Relaxed structures: ZnTe

One point defect at a time was put into strained ZnTe: Zn vacancy; Te-on-Zn antisite; Te vacancy. The perfect cell has 32 atoms. Its lattice was held, and the atoms relaxed.

ZnTe (I-4m2), under -1.2% of biaxial strain in the (001) plane, relaxed in PBE (VASP):
{"group": "I-4m2", "cell": {"a": 4.318, "c": 6.258}, "sites": [["Te", "2d", 0, 0.5, 0.75], ["Zn", "2b", 0, 0, 0.5]]}

A neutral Zn vacancy in ZnTe (I-4m2), under -1.2% of biaxial strain in the (001) plane, 32-atom cell, spin-polarized, relaxed in PBE (VASP):
{"group": "I-42m", "cell": {"a": 12.213, "c": 12.516}, "sites": [["Te", "8i", 0.1157, 0.1157, 0.8822], ["Te", "8i", 0.1258, 0.1258, 0.3743], ["Te", "16j", 0.1249, 0.3734, 0.1253], ["Zn", "2b", 0, 0, 0.5], ["Zn", "4c", 0, 0.5, 0], ["Zn", "8i", 0.2454, 0.2454, 0.9953], ["Zn", "16j", 0.0051, 0.2461, 0.7529]]}

A neutral Te-on-Zn antisite in ZnTe (I-4m2), under -1.2% of biaxial strain in the (001) plane, 32-atom cell, relaxed in PBE (VASP):
32
Lattice="0 8.6356 6.258 0 8.6356 -6.258 -8.6356 0 -6.258" pbc="T T T"
Zn -8.591 8.721 -9.482
Zn -4.342 8.652 -9.353
Te -8.572 10.809 -7.843
Te -8.598 6.831 -7.577
Zn -6.387 10.898 -6.269
Zn -6.334 6.489 -6.201
Zn -2.206 10.74 -6.179
Te -6.532 4.323 -4.692
Te -6.424 8.687 -4.724
Te -6.528 12.958 -4.711
Te -2.186 8.585 -4.646
Zn -4.367 12.958 -3.274
Zn -8.591 8.56 -3.224
Zn -4.376 4.323 -3.142
Zn -4.342 8.629 -3.095
Zn -0.047 12.958 -3.128
Te -0.769 4.323 -2.535
Te -4.273 2.17 -1.588
Te -8.572 6.472 -1.585
Te -4.273 6.476 -1.588
Te -4.299 10.824 -1.625
Te -4.299 15.093 -1.625
Te -8.598 10.45 -1.319
Zn -2.125 10.718 -0.11
Zn -2.125 15.199 -0.11
Zn -6.387 6.383 -0.011
Zn -2.206 6.541 0.079
Zn -6.334 10.792 0.057
Te -2.434 12.958 1.296
Te -2.147 4.323 1.537
Te -6.424 8.594 1.534
Te -2.186 8.696 1.612

A neutral Te vacancy in ZnTe (I-4m2), under -1.2% of biaxial strain in the (001) plane, 32-atom cell, relaxed in PBE (VASP):
31
Lattice="0 8.6356 6.258 0 8.6356 -6.258 -8.6356 0 -6.258" pbc="T T T"
Te -6.497 8.581 -10.909
Te -4.322 6.48 -7.796
Zn -6.583 6.529 -6.343
Zn -6.427 10.816 -6.295
Zn -6.567 15.091 -6.313
Zn -6.047 2.167 -5.922
Zn -2.603 10.803 -5.922
Te -6.489 4.402 -4.668
Te -2.152 8.581 -4.651
Te -6.529 8.659 -4.737
Te -6.562 12.942 -4.711
Zn -4.245 4.394 -3.18
Zn -4.398 8.571 -3.169
Zn -4.405 13.03 -3.18
Zn -0.007 13.056 -3.051
Zn -0.007 8.557 -3.007
Te -4.282 2.167 -1.655
Te -0.007 6.216 -1.699
Te -4.368 10.803 -1.655
Te -0.007 10.82 -1.566
Te -4.328 6.48 -1.538
Zn -2.066 6.529 -0.085
Zn -2.082 15.091 -0.055
Zn -2.223 10.816 -0.037
Te -2.121 8.659 1.521
Te -2.087 12.942 1.547
Te -2.161 4.402 1.59
Zn -4.251 8.571 3.09
Zn -0.007 11.881 3.119
Zn -0.007 9.368 3.16
Te -0.007 6.764 4.576
